Computed properties of AlB3P3As (Pm)

The starting structure is that of BP (P6_3mc), with 1/4 of the P replaced by As and 1/4 of the B replaced by Al in one ordered arrangement.

r2SCAN: meta-GGA DFT (VASP), gave the structure
HSE06: hybrid DFT (VASP), at the r2SCAN geometry
PBEsol: plane-wave DFT (VASP), relaxed for itself

Computing times, on virtual CPUs of a shared Intel Xeon server
Method | k-points | One run
r2SCAN (VASP) | 5×8×5 | 2.9 min on 1 CPU
PBEsol (VASP) | 5×8×5 | 54 s on 1 CPU
r2SCAN+rVV10 (VASP) | 5×8×5 | 4.2 min on 1 CPU
HSE06 (VASP) | 3×5×3 | 2.7 min on 2 CPUs
MN12-SX (VASP) | 3×5×3 | 3.8 min on 2 CPUs
One run is the wall time to compute the 8-atom cell from scratch, at fixed geometry with those k-points, plus any analysis of its bands, orbitals and charges, which differs between methods.

The formation energy's elemental references include orthorhombic P. The thermal expansion is from quasi-harmonic theory to first order, for the perfect crystal. Against 74 measured crystals, r2SCAN's mean coefficient was typically 10% off, and one time in ten 30% or more. PBEsol's was no worse, at 9% and 21%. The phonons were computed in supercells, with k-meshes of their own. The learned potential's expansion is only a rough guide: typically 10% off PBEsol's, and at times a third or more.

The crystal is monoclinic (Pm). Its primitive cell in POSCAR format:
AlB3P3As
1.0
5.6758 0 -0.0155
0 3.3821 0
-0.0162 0 5.9563
B Al P As
3 1 3 1
Direct
0.498 0 0.8419
0.0118 0.5 0.6768
0.9935 0 0.1594
0.4898 0.5 0.3257
0.1368 0 0.8373
0.0868 0.5 0.3348
0.6461 0 0.1325
0.6372 0.5 0.6915

Property | r2SCAN | HSE06 | PBEsol
Band gap (eV) | 0.52 | 0.98 | 0.08
Formation energy (eV/atom) | −0.223 | n/a | −0.148
Volume per atom (Å³) | 14.29 | n/a | 14.16
Mean linear thermal expansion coefficient at 300 K (10⁻⁶/K) | 3.89 | n/a | 3.59

In r2SCAN the gap is indirect; the valence edge is mainly P p.

At 0 K, r2SCAN finds no imaginary vibration at the zone centre.